Relaxed structures: Ti2Rh

In Ti2Rh, one Rh atom in 9 was replaced by Li, Mg or W. All runs used one cell of 27 atoms, in which the atoms and the lattice relaxed.

Ti2Rh (I4/mmm), relaxed in SG4 (VASP):
{"group": "I4/mmm", "cell": {"a": 3.034, "c": 9.708}, "sites": [["Rh", "2a", 0, 0, 0], ["Ti", "4e", 0, 0, 0.3381]]}

Li substituting for Rh in Ti2Rh (I4/mmm), 1 in 9, relaxed in r2SCAN (our DFT code):
{"group": "I4/mmm", "cell": {"a": 9.146, "c": 9.852}, "sites": [["Li", "2a", 0, 0, 0], ["Rh", "8h", 0.167, 0.167, 0.5], ["Rh", "8i", 0, 0.3313, 0], ["Ti", "4e", 0, 0, 0.3423], ["Ti", "16m", 0.1662, 0.1662, 0.1626], ["Ti", "16n", 0, 0.3336, 0.3392]]}

Li substituting for Rh in Ti2Rh (I4/mmm), 1 in 9, relaxed in PBEsol (our DFT code):
{"group": "I4/mmm", "cell": {"a": 9.088, "c": 9.744}, "sites": [["Li", "2a", 0, 0, 0], ["Rh", "8h", 0.1671, 0.1671, 0.5], ["Rh", "8i", 0, 0.3319, 0], ["Ti", "4e", 0, 0, 0.3421], ["Ti", "16m", 0.166, 0.166, 0.163], ["Ti", "16n", 0, 0.3334, 0.3386]]}

Li substituting for Rh in Ti2Rh (I4/mmm), 1 in 9, relaxed in SG4 (VASP):
{"group": "I4/mmm", "cell": {"a": 9.095, "c": 9.756}, "sites": [["Li", "2a", 0, 0, 0], ["Rh", "8h", 0.1671, 0.1671, 0.5], ["Rh", "8i", 0, 0.3323, 0], ["Ti", "4e", 0, 0, 0.3422], ["Ti", "16m", 0.166, 0.166, 0.1628], ["Ti", "16n", 0, 0.3334, 0.3386]]}

Li substituting for Rh in Ti2Rh (I4/mmm), 1 in 9, relaxed in r2SCAN+SOC (our DFT code):
{"group": "I4/mmm", "cell": {"a": 9.146, "c": 9.852}, "sites": [["Li", "2a", 0, 0, 0], ["Rh", "8h", 0.167, 0.167, 0.5], ["Rh", "8i", 0, 0.3314, 0], ["Ti", "4e", 0, 0, 0.3423], ["Ti", "16m", 0.1662, 0.1662, 0.1626], ["Ti", "16n", 0, 0.3336, 0.3391]]}

Li substituting for Rh in Ti2Rh (I4/mmm), 1 in 9, relaxed in HSE06 (our DFT code):
{"group": "I4/mmm", "cell": {"a": 9.074, "c": 9.907}, "sites": [["Li", "2a", 0, 0, 0], ["Rh", "8h", 0.1672, 0.1672, 0.5], ["Rh", "8i", 0, 0.3314, 0], ["Ti", "4e", 0, 0, 0.342], ["Ti", "16m", 0.166, 0.166, 0.1632], ["Ti", "16n", 0, 0.3337, 0.3391]]}

Mg substituting for Rh in Ti2Rh (I4/mmm), 1 in 9, relaxed in r2SCAN (our DFT code):
{"group": "I4/mmm", "cell": {"a": 9.187, "c": 9.879}, "sites": [["Mg", "2a", 0, 0, 0], ["Rh", "8h", 0.1661, 0.1661, 0.5], ["Rh", "8i", 0, 0.3312, 0], ["Ti", "4e", 0, 0, 0.34], ["Ti", "16m", 0.1691, 0.1691, 0.1645], ["Ti", "16n", 0, 0.3342, 0.3398]]}

Mg substituting for Rh in Ti2Rh (I4/mmm), 1 in 9, relaxed in PBEsol (our DFT code):
{"group": "I4/mmm", "cell": {"a": 9.131, "c": 9.769}, "sites": [["Mg", "2a", 0, 0, 0], ["Rh", "8h", 0.1662, 0.1662, 0.5], ["Rh", "8i", 0, 0.3319, 0], ["Ti", "4e", 0, 0, 0.3399], ["Ti", "16m", 0.169, 0.169, 0.165], ["Ti", "16n", 0, 0.334, 0.3391]]}

Mg substituting for Rh in Ti2Rh (I4/mmm), 1 in 9, relaxed in SG4 (VASP):
{"group": "I4/mmm", "cell": {"a": 9.138, "c": 9.784}, "sites": [["Mg", "2a", 0, 0, 0], ["Rh", "8h", 0.1662, 0.1662, 0.5], ["Rh", "8i", 0, 0.3321, 0], ["Ti", "4e", 0, 0, 0.34], ["Ti", "16m", 0.169, 0.169, 0.1648], ["Ti", "16n", 0, 0.334, 0.3392]]}

Mg substituting for Rh in Ti2Rh (I4/mmm), 1 in 9, relaxed in r2SCAN+SOC (our DFT code):
{"group": "I4/mmm", "cell": {"a": 9.188, "c": 9.879}, "sites": [["Mg", "2a", 0, 0, 0], ["Rh", "8h", 0.1661, 0.1661, 0.5], ["Rh", "8i", 0, 0.3313, 0], ["Ti", "4e", 0, 0, 0.34], ["Ti", "16m", 0.1691, 0.1691, 0.1645], ["Ti", "16n", 0, 0.3342, 0.3397]]}

Mg substituting for Rh in Ti2Rh (I4/mmm), 1 in 9, relaxed in HSE06 (our DFT code):
{"group": "I4/mmm", "cell": {"a": 9.109, "c": 9.952}, "sites": [["Mg", "2a", 0, 0, 0], ["Rh", "8h", 0.1666, 0.1666, 0.5], ["Rh", "8i", 0, 0.3312, 0], ["Ti", "4e", 0, 0, 0.34], ["Ti", "16m", 0.1687, 0.1687, 0.1654], ["Ti", "16n", 0, 0.3343, 0.3398]]}

W substituting for Rh in Ti2Rh (I4/mmm), 1 in 9, relaxed in r2SCAN (our DFT code):
{"group": "I4/mmm", "cell": {"a": 9.229, "c": 9.715}, "sites": [["Rh", "8h", 0.1651, 0.1651, 0.5], ["Rh", "8i", 0, 0.3367, 0], ["Ti", "4e", 0, 0, 0.3371], ["Ti", "16m", 0.1669, 0.1669, 0.1595], ["Ti", "16n", 0, 0.3336, 0.3394], ["W", "2a", 0, 0, 0]]}

W substituting for Rh in Ti2Rh (I4/mmm), 1 in 9, relaxed in PBEsol (our DFT code):
{"group": "I4/mmm", "cell": {"a": 9.172, "c": 9.6}, "sites": [["Rh", "8h", 0.1651, 0.1651, 0.5], ["Rh", "8i", 0, 0.3367, 0], ["Ti", "4e", 0, 0, 0.3367], ["Ti", "16m", 0.1671, 0.1671, 0.1602], ["Ti", "16n", 0, 0.3334, 0.3387], ["W", "2a", 0, 0, 0]]}

W substituting for Rh in Ti2Rh (I4/mmm), 1 in 9, relaxed in SG4 (VASP):
{"group": "I4/mmm", "cell": {"a": 9.18, "c": 9.613}, "sites": [["Rh", "8h", 0.165, 0.165, 0.5], ["Rh", "8i", 0, 0.3367, 0], ["Ti", "4e", 0, 0, 0.3366], ["Ti", "16m", 0.1672, 0.1672, 0.1601], ["Ti", "16n", 0, 0.3335, 0.3388], ["W", "2a", 0, 0, 0]]}

W substituting for Rh in Ti2Rh (I4/mmm), 1 in 9, relaxed in r2SCAN+SOC (our DFT code):
{"group": "I4/mmm", "cell": {"a": 9.23, "c": 9.714}, "sites": [["Rh", "8h", 0.1651, 0.1651, 0.5], ["Rh", "8i", 0, 0.3366, 0], ["Ti", "4e", 0, 0, 0.3369], ["Ti", "16m", 0.167, 0.167, 0.1595], ["Ti", "16n", 0, 0.3336, 0.3394], ["W", "2a", 0, 0, 0]]}

W substituting for Rh in Ti2Rh (I4/mmm), 1 in 9, relaxed in HSE06 (our DFT code):
{"group": "I4/mmm", "cell": {"a": 9.162, "c": 9.772}, "sites": [["Rh", "8h", 0.1652, 0.1652, 0.5], ["Rh", "8i", 0, 0.3369, 0], ["Ti", "4e", 0, 0, 0.337], ["Ti", "16m", 0.1665, 0.1665, 0.1594], ["Ti", "16n", 0, 0.3337, 0.3394], ["W", "2a", 0, 0, 0]]}
